Relaxed structures: Mo5Se8Te2

Sheets with different numbers of layers were taken from layered Mo5Se8Te2, stacked as in the bulk. Each sheet stands free in vacuum, and its atoms and in-plane lattice relaxed.

Mo5Se8Te2 (Cm), relaxed in rVV10:
{"group": "Cm", "cell": {"a": 13.555, "b": 3.409, "c": 15.319, "beta": 107.89}, "sites": [["Mo", "2a", 0.066, 0, 0.1356], ["Mo", "2a", 0.1669, 0.5, 0.3317], ["Mo", "2a", 0.2677, 0, 0.5282], ["Mo", "2a", 0.3666, 0.5, 0.7329], ["Mo", "2a", 0.4652, 0, 0.9385], ["Se", "2a", 0.0169, 0, 0.2844], ["Se", "2a", 0.0457, 0, 0.8552], ["Se", "2a", 0.118, 0.5, 0.4806], ["Se", "2a", 0.1493, 0.5, 0.0533], ["Se", "2a", 0.2194, 0, 0.6778], ["Se", "2a", 0.2502, 0, 0.2492], ["Se", "2a", 0.3508, 0.5, 0.4455], ["Se", "2a", 0.4163, 0, 0.088], ["Te", "2a", 0.298, 0.5, 0.8852], ["Te", "2a", 0.4673, 0, 0.6477]]}

A sheet of Mo5Se8Te2 (Cm), 1 layer, relaxed in r2SCAN+D3(BJ):
15
Lattice="3.3502 0 0 -1.6751 14.4718 0 0 0 16.865" pbc="T T F"
Te 1.675 4.814 6.514
Se 0 7.789 6.72
Se 1.675 10.639 6.774
Se 0 13.486 6.824
Se 0 1.861 6.874
Mo 0 3.866 8.42
Mo 1.675 6.815 8.352
Mo 0 9.664 8.408
Mo 1.675 0.906 8.5
Mo 1.675 12.517 8.458
Se 1.675 4.901 9.999
Se 0 7.727 10.02
Se 1.675 10.579 10.073
Se 0 13.436 10.121
Te 0 1.95 10.356

A sheet of Mo5Se8Te2 (Cm), 1 layer, relaxed in rVV10:
15
Lattice="3.4 0 0 -1.7 14.6795 0 0 0 16.865" pbc="T T F"
Te 1.7 4.883 6.482
Se 0 7.901 6.688
Se 1.7 10.792 6.744
Se 0 1.888 6.844
Se 0 13.68 6.794
Mo 0 3.921 8.422
Mo 1.7 6.912 8.35
Mo 0 9.803 8.408
Mo 1.7 0.92 8.501
Mo 1.7 12.697 8.458
Se 1.7 4.971 10.03
Se 0 7.837 10.05
Se 1.7 10.732 10.104
Se 0 13.629 10.152
Te 0 1.977 10.39

A sheet of Mo5Se8Te2 (Cm), 2 layers, relaxed in r2SCAN+D3(BJ):
30
Lattice="3.3505 0 0 -1.6753 14.4732 0 0 0 23.575" pbc="T T F"
Te 1.675 4.841 6.513
Se 0 7.808 6.752
Se 1.675 10.647 6.809
Se 0 13.483 6.84
Se 0 1.864 6.863
Mo 0 3.871 8.406
Mo 1.675 6.825 8.376
Mo 0 9.678 8.445
Mo 1.675 0.915 8.495
Mo 1.675 12.529 8.484
Se 1.675 4.888 9.99
Se 0 7.736 10.049
Se 1.675 10.599 10.11
Se 0 13.462 10.139
Te 0 1.962 10.342
Te 0 5.738 13.24
Se 1.675 8.703 13.413
Se 0 11.564 13.446
Se 1.675 14.42 13.506
Se 1.675 2.807 13.59
Mo 1.675 4.799 15.148
Mo 0 7.746 15.058
Mo 1.675 10.592 15.084
Mo 0 13.443 15.134
Mo 0 1.831 15.199
Se 0 5.841 16.721
Se 1.675 8.67 16.716
Se 0 11.508 16.747
Se 1.675 14.352 16.801
Te 1.675 2.864 17.063

A sheet of Mo5Se8Te2 (Cm), 2 layers, relaxed in rVV10:
30
Lattice="3.4043 0 0 -1.7021 14.6981 0 0 0 23.575" pbc="T T F"
Te 1.702 4.917 6.458
Se 0 7.931 6.704
Se 0 1.892 6.811
Se 1.702 10.811 6.764
Se 0 13.689 6.793
Mo 0 3.929 8.382
Mo 1.702 6.931 8.357
Mo 0 9.829 8.43
Mo 1.702 0.928 8.474
Mo 1.702 12.723 8.468
Se 1.702 4.96 9.997
Se 0 7.855 10.062
Se 1.702 10.764 10.128
Se 0 13.672 10.153
Te 0 1.991 10.353
Te 0 5.826 13.227
Se 1.702 8.839 13.396
Se 0 11.745 13.43
Se 1.702 14.646 13.494
Se 1.702 2.852 13.585
Mo 0 7.868 15.074
Mo 1.702 10.758 15.099
Mo 0 1.859 15.222
Mo 1.702 4.875 15.172
Mo 0 13.653 15.152
Se 0 5.935 16.772
Se 1.702 8.807 16.761
Se 0 11.687 16.793
Se 1.702 14.574 16.851
Te 1.702 2.909 17.119
